Crystal record: CoBi2PtO6 (R3)

CoBi2PtO6 was built from NiBi2PtO6 (R3) by replacing Ni by Co.

How was it computed?
Structure relaxed by r2SCAN in the program VASP. Relaxed separately: PBEsol (VASP).

Computing times, on virtual CPUs of a shared Intel Xeon server
Method | k-points | One run
r2SCAN (VASP) | 7×7×7 | not given
PBEsol (VASP) | 7×7×7 | not given
PBEsol+DMFT (w2dynamics) | 8×8×8 | 10 min on 8 CPUs
One run is the wall time to compute the 10-atom cell from scratch, at fixed geometry with those k-points, plus any analysis of its bands, orbitals and charges, which differs between methods. DMFT's k-points and times are for primitive cells, which can have fewer atoms, and one run covers its bands and all the iterations of its loop.

r2SCAN often misses the gap of magnetic compounds like this one. Optical values are for the mean permittivity over polarisations, from direct transitions, broadened by 0.1 eV or more, and lack excitons, local fields and phonons. They have a k-mesh of their own (10×10×10), which can leave them a few per cent off. In tests on transparent crystals, the index at 589 nm was typically 11% too high in PBEsol and 6% too high in r2SCAN. Where d or f shells are partly filled, semilocal DFT can put their empty levels several eV too low, or make an insulator a metal, and the spectrum is then far off. In tests on known crystals, the index and extinction at 193 nm were typically 0.1 off, and at times 0.6. The spins were started parallel, and another order may lie lower.

Where are the atoms?
The crystal is trigonal (R3). Its primitive cell in POSCAR format:
CoBi2PtO6
1.0
2.8319 1.635 4.544
-2.8319 1.635 4.544
0 -3.27 4.544
O Co Pt Bi
6 1 1 2
Direct
0.8873 0.0503 0.4345
0.4345 0.8873 0.0503
0.0503 0.4345 0.8873
0.3895 0.9323 0.5491
0.5491 0.3895 0.9323
0.9323 0.5491 0.3895
0.2279 0.2279 0.2279
0.718 0.718 0.718
0.0005 0.0005 0.0005
0.4936 0.4936 0.4936

Co has 6 O at 2.00 to 2.13 Å; Bi has 6 O at 2.32 to 2.46 Å; Pt has 6 O at 2.04 to 2.06 Å.

What does the calculation predict?
Formation energy (eV/atom): r2SCAN gives −1.055, PBEsol gives −0.965
Spin moment per atom (μB): r2SCAN gives 0.30, PBEsol gives 0.30
Volume per atom (Å³): r2SCAN gives 12.62, PBEsol gives 12.28
Reflectance at 589 nm (%): r2SCAN gives 27.1, PBEsol gives 33.9
Refractive index at 589 nm: r2SCAN gives 3.12, PBEsol gives 3.05
Extinction coefficient at 193 nm: r2SCAN gives 1.78, PBEsol gives 1.91

It has no band gap in r2SCAN. The hybrid HSE06 in the program VASP has no result, as it failed a test of convergence. The hybrid M05-2X in the program VASP has no result, as it ends with partly filled bands, in which exact exchange at long range can trap a run. Dynamical mean-field theory (PBEsol+DMFT in w2dynamics; U = 8.1 eV and J = 0.88 eV on Co d; a static U of 8 eV on O p) describes the paramagnet at 600 K. Such results depend on U and J, and a gap is typically 0.6 eV off. The paramagnet is an insulator, whose states are 45% Co d just below the gap and 14% just above. It has a gap of about 1.8 eV and unscreened d moments of up to 2.8 μB.